Computed properties of BaSr2Sn3O9 (P-3m1)

BaSr2Sn3O9 was derived from BaHfO3 (P4mm) by replacing Hf by Sn, then replacing 66.7% of the Ba by Sr in an ordered pattern.

We optimised the atoms and lattice with plane-wave PBE in Quantum ESPRESSO, keeping the symmetry. We then ran the hybrid HSE06@PBE (GPAW) on the result. For comparison we relaxed it with the machine-learned potential MACE-MPA-0.

Computing times, on virtual CPUs of a shared server
Method | k-points | One run
PBE (Quantum ESPRESSO) | 5×5×3 | 3 min on 4 CPUs
r2SCAN (VASP) | 5×5×3 | not given
HSE06@PBE (GPAW) | 3×3×2 | not given
MACE-MPA-0 | n/a | under 1 s on 1 CPU
One run is the wall time to compute the 15-atom cell from scratch, at fixed geometry with those k-points, plus any analysis of its bands, orbitals and charges, which differs between methods.

A machine-learned potential finds that this structure, once disturbed, distorts and gains at least 13 meV per atom.

The crystal is trigonal (P-3m1). Its primitive cell in extended XYZ format, in Å:
15
Lattice="0 -4.1266 -4.1266 -4.1266 4.1266 0 4.1236 4.1236 -4.1236" pbc="T T T"
O 4.094 2.059 -6.166
O 0.027 2.062 -6.226
O -0.001 2.062 -2.071
O 2.059 4.094 -6.166
O 2.062 0.027 -6.226
O -2.064 4.126 -2.071
O 0.027 4.154 -4.134
O -0.001 -0.001 -4.134
O 4.094 4.094 -4.131
Sr 2.025 6.152 -4.097
Sr 2.096 2.096 -4.168
Ba -2.064 2.062 -4.134
Sn -0.002 4.124 -6.196
Sn -0.003 4.123 -2.068
Sn 0.001 0.001 -2.073

Sn has 6 O at 2.06 to 2.07 Å.

Property | PBE | HSE06@PBE | MACE-MPA-0
Band gap (eV) | 0.76 | 2.55 | n/a
Formation energy (eV/atom) | −2.122 | n/a | −2.335
Volume per atom (Å³) | 14.04 | n/a | 14.14
Bulk modulus (GPa) | n/a | n/a | 137

In PBE the gap is indirect.

At 0 K, MACE-MPA-0 finds it unstable, with imaginary vibration at the zone centre (down to 122i cm⁻¹).